Relaxed structures: LaFeSi2

Films of LaFeSi2 with (001) faces were cut to different thicknesses. Each has the bulk's composition, and bare surfaces. The in-plane lattice was held at the bulk's, and all atoms relaxed.

The (001) surface of LaFeSi2 (Cmcm), 4.0 Å film, spin-polarized, relaxed in PBEsol:
8
Lattice="8.7167 0.0001 0 -0.9718 3.9996 0 0 0 15.0081" pbc="T T F"
Si 7.755 1.884 6.434
La 1.784 0.433 6.482
Si 5.398 1.312 6.452
Fe 3.885 3.062 6.912
Fe 3.86 0.938 8.096
La 5.961 3.566 8.526
Si -0.01 2.115 8.574
Si 2.347 2.688 8.556

The (001) surface of LaFeSi2 (Cmcm), 6.0 Å film, spin-polarized, relaxed in PBEsol:
12
Lattice="8.7167 0.0001 0 -0.9718 3.9996 0 0 0 17.0162" pbc="T T F"
Si 7.677 1.865 6.385
La 1.722 0.418 6.459
Si 5.256 1.277 6.568
Fe 3.774 3.035 7.005
Fe 3.982 0.967 8.508
Si -0.033 2.11 8.508
Si 2.204 2.653 8.508
La 6.085 3.596 8.508
Fe 3.774 3.035 10.011
Si 5.256 1.277 10.448
La 1.722 0.418 10.557
Si 7.677 1.865 10.632

The (001) surface of LaFeSi2 (Cmcm), 8.0 Å film, spin-polarized, relaxed in PBEsol:
16
Lattice="8.7167 0.0001 0 -0.9718 3.9996 0 0 0 19.0243" pbc="T T F"
Si 7.772 1.888 6.371
La 1.884 0.458 6.504
Si 5.236 1.272 6.526
Fe 3.797 3.04 7.005
La 6.109 3.602 8.391
Fe 4.057 0.986 8.523
Si 0.091 2.14 8.465
Si 2.388 2.698 8.685
Si 5.357 1.302 10.339
Fe 3.688 3.014 10.501
La 1.636 0.398 10.633
Si 7.654 1.86 10.559
Fe 3.948 0.959 12.019
Si 2.509 2.728 12.498
La 5.861 3.542 12.52
Si -0.027 2.111 12.654

The (001) surface of LaFeSi2 (Cmcm), 10.0 Å film, spin-polarized, relaxed in PBEsol:
20
Lattice="8.7167 0.0001 0 -0.9718 3.9996 0 0 0 21.0324" pbc="T T F"
Si 7.712 1.874 6.391
La 1.84 0.447 6.486
Si 5.201 1.264 6.498
Fe 3.746 3.028 6.86
La 5.989 3.573 8.448
Fe 4.041 0.982 8.48
Si 0.064 2.133 8.463
Si 2.455 2.714 8.636
La 1.689 0.41 10.516
Si 5.103 1.24 10.516
Si 7.571 1.839 10.516
Fe 3.614 2.996 10.516
Si 2.455 2.714 12.396
Fe 4.041 0.982 12.553
Si 0.064 2.133 12.569
La 5.989 3.573 12.584
Fe 3.746 3.028 14.172
La 1.84 0.447 14.546
Si 5.201 1.264 14.535
Si 7.712 1.874 14.641
